Monoclinic RbKTl2Ag4Te4 from first principles

This crystal was derived from KTlAu2Te2 (P-3m1) by replacing 50% of the K by Rb in an ordered pattern, then replacing Au by Ag.

Our DFT code relaxed the cell in PBEsol, with our DFT code's soft PAW datasets, plane waves to 420 eV, Gaussian smearing of 0.1 eV. That geometry also served for the hybrid HSE06 (VASP). A copy was also relaxed with the machine-learned potential SevenNet-l3i5 and r2SCAN (our DFT code).

Computing times, on virtual CPUs of a shared AMD EPYC server
Method | k-points | One run
PBEsol (our DFT code) | 7×4×7 | 1.8 min on 2 CPUs
r2SCAN (our DFT code) | 7×4×7 | 90 s on 2 CPUs
HSE06 (VASP) | 4×3×4 | not given
HISS (our DFT code) | 7×4×7 | 2.5 min on 16 CPUs
SevenNet-l3i5 | n/a | under 1 s on 1 CPU
One run is the wall time to compute the 12-atom cell from scratch, at fixed geometry with those k-points, plus any analysis of its bands, orbitals and charges, which differs between methods.

Spin-orbit coupling is left out of the properties listed below, though the crystal holds Te and Tl.

The crystal is monoclinic (C2/m). Its primitive cell in POSCAR format:
RbKTl2Ag4Te4
1.0
-4.7253 0 0
0 8.1816 -0.0078
2.3626 -4.0813 -9.3721
Rb K Te Ag Tl
1 1 4 4 2
Direct
0 0 0
0.5 0.5 0
0.6315 0.9644 0.263
0.1276 0.4625 0.2552
0.3685 0.0356 0.737
0.8724 0.5375 0.7448
0.8558 0.1892 0.7117
0.3572 0.6895 0.7145
0.1442 0.8108 0.2883
0.6428 0.3105 0.2855
0.7499 0.7477 0.4998
0.2501 0.2523 0.5002

Property | PBEsol | HSE06 | SevenNet-l3i5 | r2SCAN
Band gap (eV) | 0.26 | 1.14 | n/a | 0.73
Formation energy (eV/atom) | −0.381 | n/a | −0.451 | −0.516
Volume per atom (Å³) | 30.21 | n/a | 32.56 | 31.74
Bulk modulus (GPa) | 30 | n/a | 20 | 28
Harmonic-mean electron mass (m_e) | n/a | n/a | n/a | 0.097
Harmonic-mean hole mass (m_e) | n/a | n/a | n/a | 0.44
Shear modulus (GPa) | 14 | n/a | 10 | 14

At 0 K, PBEsol finds no imaginary vibration at the zone centre.